Crystal record: Sn5SiC6 (P31m)

Sn5SiC6 was derived from SiC (R3m; itself made from C by substitution) by relaxing it anew from the wurtzite structure, then replacing 83.3% of the Si by Sn in an ordered pattern.

The DFT code relaxed the cell in PBEsol, with the DFT code's soft PAW datasets, plane waves to 420 eV, Gaussian smearing of 0.02 eV. That geometry also served for the hybrid HSE06. A copy was also relaxed with the machine-learned potential SevenNet-l3i5 and r2SCAN.

Computing times, on virtual CPUs of a shared Intel Xeon (Granite Rapids) server
Method | k-points | One run
PBEsol | 5×5×5 | 59 s on 1 CPU
r2SCAN | 5×5×5 | 37 s on 1 CPU
HSE06 | 3×3×3 | 3.8 min on 1 CPU
SevenNet-l3i5 | n/a | under 1 s on 1 CPU
One run is the wall time to compute the 12-atom cell from scratch, at fixed geometry with those k-points, plus any analysis of its bands, orbitals and charges, which differs between methods.

The formation energy's elemental references include diamond-cubic C.

Trigonal, P31m (No. 157), with a = 6.012 Å, c = 5.683 Å
C 3c (0, 0.7008, 0.885), 2b (1/3, 2/3, 0.382), 1a (0, 0, 0.334)
Sn 3c (0, 0.6768, 0.499), 2b (1/3, 2/3, 0.001)
Si 1a (0, 0, 0.999)

Si has 4 C at 1.90 to 1.91 Å; Sn has 4 C at 2.14 to 2.21 Å.

Property | PBEsol | HSE06 | SevenNet-l3i5 | r2SCAN
Band gap (eV) | 1.49 | 2.41 | n/a | 1.73
Formation energy (eV/atom) | 0.602 | n/a | 0.621 | 0.547
Volume per atom (Å³) | 14.82 | n/a | 15.08 | 14.94
Mean static permittivity | 13.2 | n/a | n/a | n/a
Bulk modulus (GPa) | 148 | n/a | 121 | 150
Harmonic-mean electron mass (m_e) | 0.169 | n/a | n/a | 0.167
Harmonic-mean hole mass (m_e) | 0.35 | n/a | n/a | 0.35

In PBEsol the gap is direct in this ordered cell; the valence edge is mainly C p; the conduction edge is mainly C s and Sn s.

At 0 K, PBEsol finds no imaginary vibration at the zone centre. In PBEsol it is unstable against its elements.